Relaxed structures: CrMoN2

Shear strain was applied to CrMoN2 between [11-20] and [0001]. The strain is the decrease of the right angle between them, in hundredths of a radian. Only the atoms relaxed in the strained cells.

CrMoN2 (P3m1), +0.75% shear strain between [11-20] and [0001], relaxed in PBE (VASP) (doubtful):
8
Lattice="1.3954 0.0052 2.4169 1.3954 0.0052 -2.4169 0.0407 10.8559 0" pbc="T T T"
N 1.396 1.554 -0.806
N 1.414 4.089 -0.806
Mo 2.789 0.1 0
Cr 2.8 2.827 0
Cr 0.021 5.336 0
Mo 0.032 8.04 0
N 1.424 6.657 0.806
N 1.43 9.434 0.806

CrMoN2 (P3m1), +1.5% shear strain between [11-20] and [0001], relaxed in PBE (VASP) (doubtful):
8
Lattice="1.3954 0.0105 2.4169 1.3954 0.0105 -2.4169 0.0814 10.8559 0" pbc="T T T"
N 1.396 1.559 -0.806
N 1.433 4.095 -0.806
Mo 2.788 0.11 0
Cr 2.809 2.837 0
Cr 0.043 5.336 0
Mo 0.063 8.04 0
N 1.452 6.663 0.806
N 1.464 9.439 0.806

CrMoN2 (P3m1), +2.25% shear strain between [11-20] and [0001], relaxed in PBE (VASP) (doubtful):
8
Lattice="1.3954 0.0157 2.4169 1.3954 0.0157 -2.4169 0.1221 10.8559 0" pbc="T T T"
N 1.396 1.564 -0.807
N 1.452 4.101 -0.806
Mo 2.786 0.121 0
Cr 2.818 2.848 0
Cr 0.064 5.336 0
Mo 0.095 8.04 0
N 1.481 6.668 0.806
N 1.498 9.444 0.807
